Computed properties of Al3GaO4 (C2)

Al3GaO4 was modelled from GaO (Immm) by replacing 75% of the Ga by Al in an ordered pattern.

How was it computed?
The geometry is from r2SCAN (our DFT code, 500 eV cutoff) under symmetry constraints. Single-point runs followed with the hybrid HSE06 (our DFT code). Values from PBEsol (our DFT code) follow a separate relaxation.

Computing times, on virtual CPUs of a shared AMD EPYC server
Method | k-points | One run
r2SCAN (our DFT code) | 6×6×5 | 46 s on 1 CPU
PBEsol (our DFT code) | 6×6×5 | 25 s on 1 CPU
r2SCAN+D3(BJ)-ATM (our DFT code) | 6×6×5 | 29 s on 1 CPU
HSE06 (our DFT code) | 4×4×3 | 38 s on 1 CPU
r2SCANh (our DFT code) | 4×4×3 | 55 s on 1 CPU
One run is the wall time to compute the 8-atom cell from scratch, at fixed geometry with those k-points, plus any analysis of its bands, orbitals and charges, which differs between methods.

Where are the atoms?
The crystal is monoclinic, C2 (No. 5), with a = 4.992 Å, b = 8.288 Å, c = 4.995 Å, β = 97.7°. Its sites are O 4c (0.244, 0.264, 0.262), 4c (0.250, 0.725, 0.244); Al 2b (0, 0.653, 1/2), 2a (0, 0.167, 0), 2b (0, 0.337, 1/2); Ga 2a (0, 0.866, 0).

What is known of its stability?
At 0 K, r2SCAN finds no imaginary vibration at the zone centre. Its r2SCAN energy of mixing from GaO and AlO in the Immm structure is −32 meV/atom.

What does the calculation predict?
Property | r2SCAN | HSE06 | PBEsol
Band gap (eV) | 2.56 | 3.19 | 2.14
Formation energy (eV/atom) | −2.361 | n/a | −2.198
Volume per atom (Å³) | 12.80 | n/a | 12.81
Mean static permittivity | 10.1 | n/a | 10.8
Bulk modulus (GPa) | n/a | n/a | 100
Harmonic-mean hole mass (m_e) | n/a | n/a | 1.06

In r2SCAN the gap is indirect; the valence edge is mainly Al p and O p; the conduction edge is mainly Al p and Ga p. RPA@r2SCAN in the program VASP has no result, as it didn't converge within the allowed steps.